Relaxed structures: TiHf2NbO8

One point defect at a time was put into TiHf2NbO8: O vacancy (site 3 of 4); Hf interstitial. The perfect cell has 36 atoms. Its lattice was held, and the atoms relaxed.

A neutral O vacancy (site 3 of 4) in TiHf2NbO8 (P1), 36-atom cell, spin-polarized, relaxed in PBEsol:
35
Lattice="5.5622 -5.5664 -0.0117 2.7701 5.5661 5.0624 -2.7921 -5.5666 5.0751" pbc="T T T"
Hf -0.002 -0.016 0.024
O 4.212 -4.07 0.437
O 1.512 -1.338 0.491
O 5.508 -5.663 2.085
O 2.745 -2.731 2.116
Hf 4.115 -4.2 2.543
Ti 1.418 -1.418 2.51
O 2.712 0 2.936
O 2.69 -5.644 3.029
O 0.012 -2.762 3.031
O 5.596 -2.813 3.006
O 4.145 -4.194 4.647
O -1.374 -4.146 4.63
O 1.344 -1.423 4.579
O 6.913 -1.439 4.566
O 4.188 1.429 4.619
Nb 0.205 -8.107 5.009
Nb 5.501 -2.79 5.033
Hf 2.793 0.017 5.034
Hf 2.657 -5.693 5.089
Nb 0.003 -2.752 5.074
O 4.16 -1.454 5.443
O 1.324 -4.172 5.505
O 1.323 1.402 5.485
O 4.142 -7.035 5.557
O 0.004 -2.715 7.122
O 5.531 -2.745 7.064
O 2.788 -0.029 7.121
O 2.788 -5.616 7.192
Ti 4.153 -6.966 7.614
Ti 4.149 -1.382 7.577
Hf 1.367 1.375 7.597
Hf 1.397 -4.169 7.668
O 5.508 -5.603 8.038
O 2.854 -2.7 8.082

A neutral Hf interstitial in TiHf2NbO8 (P1), 36-atom cell, spin-polarized, relaxed in PBEsol:
37
Lattice="5.5622 -5.5664 -0.0117 2.7701 5.5661 5.0624 -2.7921 -5.5666 5.0751" pbc="T T T"
Nb 2.891 -2.705 0.211
Hf -0.01 -0.141 0.153
O 4.078 -4.326 0.533
O 1.508 -1.385 0.611
O 2.856 -2.708 2.161
O 0.036 -0.101 2.242
Hf 4.205 -4.223 2.618
O 0.138 -2.784 2.737
Ti 1.418 -1.384 2.719
O 2.79 -5.693 2.933
O 2.792 0.097 2.928
O 5.594 -2.886 3.096
O 4.329 1.665 4.433
O 1.386 -7.187 4.493
O 4.044 -4.136 4.734
O 6.974 -1.65 4.722
O 1.634 -1.423 4.668
O -1.478 -4.245 4.783
Nb 0.078 -2.896 4.805
Hf 2.947 0.265 4.943
Hf 2.843 -5.788 4.987
O 4.299 -1.141 5.249
O 1.319 -4.381 5.338
Nb 5.448 -2.821 5.311
O 4.484 -6.932 5.506
O 1.107 1.016 5.671
Hf 1.06 -1.177 6.653
O 2.811 -5.748 7.116
O -0.085 -2.86 7.14
O 2.8 0.049 7.121
Ti 4.238 -1.399 7.221
Hf 1.453 -4.233 7.402
O 5.476 -2.855 7.366
O 2.548 -2.473 7.382
Ti 4.034 -7.109 7.76
Hf 1.384 1.477 7.798
O 0.007 -0.207 8.142
